Relaxed structures: CoNiRu

Films of CoNiRu with (010) faces were cut to different thicknesses. Each has the bulk's composition, and bare surfaces. Indices refer to the conventional cell of the ordered crystal (Imm2). The in-plane lattice was held at the bulk's, and all atoms relaxed.

The (010) surface of CoNiRu (Imm2), 3.5 Å film, relaxed in PBEsol (Quantum ESPRESSO):
6
Lattice="7.4706 0 0 0 2.5533 0 0 0 14.7646" pbc="T T F"
Ni 6.241 1.277 6.481
Ru 1.287 1.277 6.603
Co 3.679 1.277 6.658
Co 7.414 0 8.107
Ru 5.022 0 8.161
Ni 2.505 0 8.283

The (010) surface of CoNiRu (Imm2), 5.3 Å film, relaxed in PBEsol (Quantum ESPRESSO):
9
Lattice="7.4706 0 0 0 2.5533 0 0 0 16.5292" pbc="T T F"
Ru 1.262 1.277 6.541
Ni 6.256 1.277 6.547
Co 3.686 1.277 6.605
Co 0.01 0 8.265
Ni 2.485 0 8.265
Ru 4.979 0 8.265
Co 3.686 1.277 9.924
Ru 1.262 1.277 9.988
Ni 6.256 1.277 9.982

The (010) surface of CoNiRu (Imm2), 7.1 Å film, relaxed in PBEsol (Quantum ESPRESSO):
12
Lattice="7.4706 0 0 0 2.5533 0 0 0 18.2937" pbc="T T F"
Ni 6.28 1.277 6.531
Ru 1.273 1.277 6.556
Co 3.649 1.277 6.599
Ru 4.974 0 8.187
Co 0.02 0 8.257
Ni 2.481 0 8.3
Co 3.755 1.277 10.037
Ni 6.216 1.277 9.994
Ru 1.239 1.277 10.107
Ru 5.008 0 11.738
Co 7.384 0 11.695
Ni 2.545 0 11.762

The (010) surface of CoNiRu (Imm2), 8.8 Å film, relaxed in PBEsol (Quantum ESPRESSO):
15
Lattice="7.4706 0 0 0 2.5533 0 0 0 20.0583" pbc="T T F"
Ni 6.269 1.277 6.525
Ru 1.272 1.277 6.554
Co 3.666 1.277 6.605
Co 0.003 0 8.249
Ru 4.978 0 8.204
Ni 2.489 0 8.294
Ru 1.219 1.277 10.029
Co 3.762 1.277 10.029
Ni 6.222 1.277 10.029
Co 0.003 0 11.81
Ni 2.489 0 11.764
Ru 4.978 0 11.854
Ru 1.272 1.277 13.505
Co 3.666 1.277 13.454
Ni 6.269 1.277 13.533
